Relaxed structures: SrHOI

The amount of Br in SrHOI was varied, by putting it in place of one I atom in cells of 32 and 16 atoms. In each cell the atoms and the lattice relaxed.

SrHOI (C2/m), relaxed in HSE06 (our DFT code):
{"group": "C2/m", "cell": {"a": 12.242, "b": 4.401, "c": 7.644, "beta": 109.01}, "sites": [["H", "4i", 0.0809, 0.5, 0.3751], ["I", "4i", 0.0997, 0, 0.8101], ["O", "4i", 0.1625, 0.5, 0.3934], ["Sr", "4i", 0.2063, 0, 0.283]]}

SrHOI (C2/m), relaxed in r2SCAN (our DFT code):
{"group": "C2/m", "cell": {"a": 12.163, "b": 4.41, "c": 7.545, "beta": 108.4}, "sites": [["H", "4i", 0.0792, 0.5, 0.3845], ["I", "4i", 0.1003, 0, 0.805], ["O", "4i", 0.1606, 0.5, 0.3964], ["Sr", "4i", 0.202, 0, 0.2818]]}

SrHOI (C2/m), relaxed in r2SCAN+rVV10 (our DFT code):
{"group": "C2/m", "cell": {"a": 12.045, "b": 4.383, "c": 7.438, "beta": 108.06}, "sites": [["H", "4i", 0.0769, 0.5, 0.3889], ["I", "4i", 0.1007, 0, 0.8026], ["O", "4i", 0.1586, 0.5, 0.398], ["Sr", "4i", 0.1999, 0, 0.2806]]}

SrHOI (C2/m), relaxed in vdW-DF-cx (SIESTA):
{"group": "C2/m", "cell": {"a": 12.072, "b": 4.368, "c": 7.442, "beta": 108.22}, "sites": [["H", "4i", 0.0739, 0.5, 0.388], ["I", "4i", 0.1006, 0, 0.8025], ["O", "4i", 0.1579, 0.5, 0.3989], ["Sr", "4i", 0.2, 0, 0.2793]]}

Br substituting for I in SrHOI (C2/m), 12.5% Br, relaxed in HSE06 (our DFT code):
32
Lattice="-2.3952 4.3884 7.2128 -2.3952 -4.3884 7.2128 12.1528 0 -0.0909" pbc="T T T"
I 10.483 0 1.307
Sr 1.828 0 2.015
H 6.167 0 2.748
O 7.127 0 2.814
O 8.782 -2.205 4.289
O 8.782 2.205 4.289
H 9.738 -2.258 4.39
O 2.617 0 4.35
H 9.738 2.258 4.39
H 3.57 0 4.489
Sr 1.773 -2.179 5.147
Sr 8.055 0 5.109
Sr 1.773 2.179 5.147
I 5.361 -2.175 5.775
I 5.361 2.175 5.775
Br -0.629 0 5.937
I 2.017 -2.201 8.545
I 8.108 0 8.49
I 2.017 2.201 8.545
Sr 5.501 -2.196 9.185
Sr -0.567 0 9.193
Sr 5.501 2.196 9.185
H -2.343 -2.193 9.858
H 3.749 0 9.876
H -2.343 2.193 9.858
O -1.394 -2.196 10.015
O 4.704 0 9.992
O -1.394 2.196 10.015
O 0.2 0 11.561
H 1.153 0 11.699
Sr 5.524 0 12.318
I -3.165 0 13.054

Br substituting for I in SrHOI (C2/m), 12.5% Br, relaxed in PBEsol (our DFT code):
32
Lattice="-2.3539 4.3326 7.0812 -2.3539 -4.3326 7.0812 11.8949 0 -0.1051" pbc="T T T"
I 10.253 0 1.289
Sr 1.76 0 1.967
H 5.972 0 2.702
O 6.947 0 2.763
O 8.63 -2.186 4.185
O 8.63 2.186 4.185
H 9.598 -2.259 4.296
O 2.59 0 4.26
H 9.598 2.259 4.296
H 3.557 0 4.408
Sr 7.93 0 5.01
Sr 1.753 -2.151 5.061
Sr 1.753 2.151 5.061
I 5.24 -2.136 5.626
I 5.24 2.136 5.626
Br -0.636 0 5.803
I 1.956 -2.177 8.415
I 7.915 0 8.352
I 1.956 2.177 8.415
Sr 5.352 -2.168 8.992
Sr -0.585 0 9.014
Sr 5.352 2.168 8.992
H -2.379 -2.159 9.673
H 3.58 0 9.669
H -2.379 2.159 9.673
O -1.415 -2.166 9.839
O 4.549 0 9.798
O -1.415 2.166 9.839
O 0.219 0 11.342
H 1.186 0 11.488
Sr 5.396 0 12.086
I -3.11 0 12.786

Br substituting for I in SrHOI (C2/m), 12.5% Br, relaxed in r2SCAN (our DFT code):
32
Lattice="-2.3319 4.3972 7.1335 -2.3319 -4.3972 7.1335 12.0573 0 -0.015" pbc="T T T"
I 10.387 0 1.398
Sr 1.773 0 2.004
H 6.102 0 2.846
O 7.067 0 2.857
H 9.737 -2.272 4.339
O 8.776 -2.218 4.277
O 2.651 0 4.308
O 8.776 2.218 4.277
H 9.737 2.272 4.339
H 3.61 0 4.412
Sr 1.84 -2.185 5.122
Sr 8.101 0 5.112
Sr 1.84 2.185 5.122
I 5.373 -2.174 5.719
I 5.373 2.174 5.719
Br -0.588 0 5.838
I 2.029 -2.206 8.515
I 8.077 0 8.491
I 2.029 2.206 8.515
Sr 5.468 -2.199 9.128
Sr -0.552 0 9.097
Sr 5.468 2.199 9.128
H -2.313 -2.192 9.822
H -2.313 2.192 9.822
O -1.356 -2.198 9.943
H 3.735 0 9.875
O -1.356 2.198 9.943
O 4.696 0 9.953
O 0.303 0 11.435
H 1.263 0 11.537
Sr 5.599 0 12.25
I -3.038 0 12.89

Br substituting for I in SrHOI (C2/m), 12.5% Br, relaxed in r2SCAN+rVV10 (our DFT code):
32
Lattice="-2.2863 4.3725 7.0398 -2.2863 -4.3725 7.0398 11.9361 0 0.0228" pbc="T T T"
I 10.277 0 1.431
Sr 1.738 0 1.978
H 6.017 0 2.868
O 6.982 0 2.855
O 8.728 -2.209 4.243
O 8.728 2.209 4.243
H 9.69 -2.264 4.29
O 2.662 0 4.256
H 3.624 0 4.347
H 9.69 2.264 4.29
Sr 1.861 -2.174 5.074
Sr 8.067 0 5.08
Sr 1.861 2.174 5.074
I 5.344 -2.157 5.649
I 5.344 2.157 5.649
Br -0.562 0 5.742
I 2.026 -2.194 8.437
I 8.01 0 8.427
I 2.026 2.194 8.437
Sr 5.419 -2.186 9.027
Sr -0.538 0 8.973
Sr 5.419 2.186 9.027
H -2.297 -2.178 9.72
H -2.297 2.178 9.72
O -1.338 -2.184 9.828
H 3.689 0 9.793
O -1.338 2.184 9.828
O 4.652 0 9.857
O 0.364 0 11.287
H 1.325 0 11.375
Sr 5.599 0 12.129
I -2.957 0 12.709

Br substituting for I in SrHOI (C2/m), 12.5% Br, relaxed in vdW-DF-cx (SIESTA):
32
Lattice="-2.3004 4.3589 7.0431 -2.3004 -4.3589 7.0431 11.9654 0 0.0087" pbc="T T T"
I 10.302 0 1.408
Sr 1.744 0 1.968
H 6.002 0 2.864
O 6.994 0 2.857
O 8.753 -2.207 4.221
O 2.675 0 4.246
O 8.753 2.207 4.221
H 9.74 -2.281 4.28
H 3.662 0 4.347
H 9.74 2.281 4.28
Sr 1.854 -2.165 5.082
Sr 8.089 0 5.079
Sr 1.854 2.165 5.082
I 5.35 -2.142 5.642
I 5.35 2.142 5.642
Br -0.562 0 5.757
I 2.022 -2.191 8.439
I 8.02 0 8.425
I 2.022 2.191 8.439
Sr 5.426 -2.179 9.01
Sr -0.544 0 8.972
Sr 5.426 2.179 9.01
H -2.348 -2.171 9.716
H -2.348 2.171 9.716
O -1.363 -2.178 9.837
H 3.648 0 9.773
O -1.363 2.178 9.837
O 4.637 0 9.852
O 0.359 0 11.287
H 1.347 0 11.389
Sr 5.581 0 12.127
I -2.986 0 12.712

Br substituting for I in SrHOI (C2/m), 25% Br, relaxed in HSE06 (our DFT code) (doubtful):
16
Lattice="6.07 -2.183 -0.0356 3.6895 2.1847 7.1386 -2.3808 -4.3646 7.1724" pbc="T T T"
I 4.418 -2.176 1.362
Sr 1.84 -0.001 1.998
O 1.017 -2.18 2.803
O 2.673 -0.002 4.328
H 3.627 0.033 4.45
H 3.591 -4.4 4.462
Sr 1.833 -2.166 5.132
Br 5.506 -2.183 5.872
I 2.059 -2.188 8.496
Sr 5.53 -2.18 9.105
H 3.756 -4.364 9.777
H 3.753 0.001 9.813
O 4.706 -4.367 9.93
O 6.328 -2.18 11.471
Sr 5.466 -4.385 12.273
I 2.927 -2.166 12.93

Br substituting for I in SrHOI (C2/m), 25% Br, relaxed in PBEsol (our DFT code):
16
Lattice="5.9184 -2.1666 -0.0474 3.5796 2.1608 7.0014 -2.3287 -4.3105 7.042" pbc="T T T"
I 4.293 -2.159 1.347
Sr 1.759 -0.001 1.95
O 0.966 -2.158 2.774
O 2.643 0.014 4.233
H 3.582 -4.4 4.361
H 3.609 0.081 4.363
Sr 1.88 -2.149 5.042
Br 5.314 -2.172 5.714
I 1.971 -2.15 8.37
Sr 5.34 -2.158 8.914
H 3.554 -4.324 9.571
O 4.518 -4.321 9.738
H 3.574 -0.003 9.667
O 6.195 -2.175 11.23
Sr 5.312 -4.339 12.04
I 2.844 -2.117 12.654

Br substituting for I in SrHOI (C2/m), 25% Br, relaxed in r2SCAN (our DFT code):
16
Lattice="5.9935 -2.1975 -0.0046 3.6776 2.1946 7.0959 -2.3074 -4.3735 7.0922" pbc="T T T"
I 4.338 -2.19 1.405
Sr 1.766 0.001 1.988
O 0.999 -2.19 2.822
O 2.701 0.015 4.279
H 3.638 -4.447 4.354
H 3.66 0.065 4.364
Sr 1.965 -2.182 5.096
Br 5.437 -2.197 5.793
I 2.044 -2.18 8.458
Sr 5.448 -2.188 9.039
H 3.695 -4.38 9.768
O 4.652 -4.38 9.886
H 3.714 -0.003 9.857
O 6.356 -2.204 11.364
Sr 5.503 -4.398 12.197
I 2.992 -2.151 12.799

Br substituting for I in SrHOI (C2/m), 25% Br, relaxed in r2SCAN+rVV10 (our DFT code):
16
Lattice="5.9278 -2.1875 0.0118 3.6565 2.1847 7.0222 -2.2611 -4.3487 6.9997" pbc="T T T"
I 4.283 -2.18 1.417
Sr 1.729 0.003 1.964
O 0.976 -2.179 2.803
O 2.712 0.021 4.228
H 3.651 -4.433 4.282
H 3.673 0.073 4.302
Sr 2.002 -2.174 5.044
Br 5.385 -2.191 5.711
I 2.031 -2.163 8.377
Sr 5.39 -2.176 8.934
H 3.639 -4.356 9.684
O 4.599 -4.355 9.789
H 3.668 -0.001 9.788
O 6.346 -2.198 11.232
Sr 5.494 -4.373 12.074
I 3.007 -2.13 12.64

Br substituting for I in SrHOI (C2/m), 25% Br, relaxed in vdW-DF-cx (SIESTA):
16
Lattice="5.9431 -2.1822 0.0056 3.6564 2.1737 7.0213 -2.2753 -4.3407 7.0105" pbc="T T T"
I 4.294 -2.176 1.406
Sr 1.739 0 1.953
O 0.972 -2.174 2.815
O 2.724 0.024 4.218
H 3.681 -4.444 4.296
H 3.71 0.099 4.303
Sr 2.008 -2.167 5.057
Br 5.404 -2.204 5.721
I 2.027 -2.164 8.391
Sr 5.396 -2.177 8.93
H 3.6 -4.358 9.667
O 4.584 -4.352 9.794
H 3.638 -0.004 9.793
O 6.352 -2.203 11.228
Sr 5.473 -4.369 12.084
I 2.992 -2.124 12.644
